Computed properties of Cd4Sn4Se7Te (Pmm2)

This crystal was modelled from Cd4Zn4Se7Te (Pmm2; itself made from CdZnSe2 by substitution) by replacing Zn by Sn.

The geometry is from PBEsol (VASP, 450 eV cutoff) under symmetry constraints. Single-point runs followed with the hybrid HSE06 (VASP). Values from the machine-learned potential PET-OMat-S follow a separate relaxation.

Computing times, on virtual CPUs of a shared AMD EPYC server
Method | k-points | One run
PBEsol (VASP) | 7×4×3 | 3.3 min on 6 CPUs
r2SCAN (VASP) | 7×4×3 | 6.2 min on 12 CPUs
HSE06 (VASP) | 4×2×2 | 31 min on 16 CPUs
PET-OMat-S | n/a | under 1 s on 1 CPU
One run is the wall time to compute the 16-atom cell from scratch, at fixed geometry with those k-points, plus any analysis of its bands, orbitals and charges, which differs between methods.

An atom moved by 1.1 Å as the cell relaxed, so its bonds may not be those that it was built with. The cell's proportions changed by 28% as it relaxed. A machine-learned potential finds that this structure, once disturbed, distorts and gains at least 45 meV per atom. Spin-orbit coupling is left out of the properties listed below, though the crystal holds Te.

{"space_group": "Pmm2 (No. 25)", "abc_angstrom": [4.408, 9.921, 11.105], "angles": [90, 90, 90], "sites": [["Sn", "1c", 0.5, 0, 0.2897], ["Sn", "1c", 0.5, 0, 0.6659], ["Sn", "1d", 0.5, 0.5, 0.1508], ["Sn", "1d", 0.5, 0.5, 0.7952], ["Se", "1a", 0, 0, 0.4606], ["Se", "2h", 0.5, 0.2095, 0.1217], ["Se", "1a", 0, 0, 0.836], ["Se", "2h", 0.5, 0.2873, 0.6359], ["Se", "1b", 0, 0.5, 0.9597], ["Cd", "2g", 0, 0.2036, 0.9898], ["Cd", "2g", 0, 0.2843, 0.5032], ["Te", "1b", 0, 0.5, 0.3411]]}

At 0 K, PET-OMat-S finds it unstable, with imaginary vibration at the zone centre (down to 48i cm⁻¹).

Property | PBEsol | HSE06 | PET-OMat-S
Band gap (eV) | 0.00 | 0.22 | n/a
Formation energy (eV/atom) | −0.319 | n/a | −0.386
Volume per atom (Å³) | 30.35 | n/a | 32.34

It has no band gap in PBEsol.